Relaxed structures: IrNi3Ge2Si2

In IrNi3Ge2Si2, every Ir atom was replaced by Co or Pt. Each began in the structure of IrNi3Ge2Si2, and the atoms and the lattice relaxed within its symmetry.

CoNi3Ge2Si2 (Pm), relaxed in r2SCAN (VASP):
{"group": "Pm", "cell": {"a": 5.196, "b": 3.328, "c": 5.771, "beta": 90.17}, "sites": [["Co", "1b", 0.9931, 0.5, 0.1947], ["Ge", "1b", 0.3142, 0.5, 0.9217], ["Ge", "1b", 0.8185, 0.5, 0.5765], ["Ni", "1a", 0.0027, 0, 0.8114], ["Ni", "1a", 0.5017, 0, 0.6882], ["Ni", "1b", 0.4911, 0.5, 0.3053], ["Si", "1a", 0.1817, 0, 0.4145], ["Si", "1a", 0.697, 0, 0.0877]]}

CoNi3Ge2Si2 (Pm), relaxed in PBEsol (VASP):
{"group": "Pm", "cell": {"a": 5.225, "b": 3.301, "c": 5.734, "beta": 90.15}, "sites": [["Co", "1b", 0.9922, 0.5, 0.1927], ["Ge", "1b", 0.3146, 0.5, 0.9211], ["Ge", "1b", 0.8185, 0.5, 0.5772], ["Ni", "1a", 0.0037, 0, 0.8132], ["Ni", "1a", 0.5026, 0, 0.6858], ["Ni", "1b", 0.4898, 0.5, 0.3079], ["Si", "1a", 0.1822, 0, 0.4137], ["Si", "1a", 0.6965, 0, 0.0885]]}

PtNi3Ge2Si2 (Pm), relaxed in r2SCAN (VASP):
{"group": "Pm", "cell": {"a": 5.328, "b": 3.452, "c": 5.836, "beta": 90.24}, "sites": [["Ge", "1b", 0.324, 0.5, 0.9049], ["Ge", "1b", 0.8082, 0.5, 0.5943], ["Ni", "1a", 0.0021, 0, 0.8061], ["Ni", "1a", 0.5067, 0, 0.6898], ["Ni", "1b", 0.4945, 0.5, 0.3081], ["Pt", "1b", 0.9949, 0.5, 0.1926], ["Si", "1a", 0.1953, 0, 0.429], ["Si", "1a", 0.6743, 0, 0.0753]]}
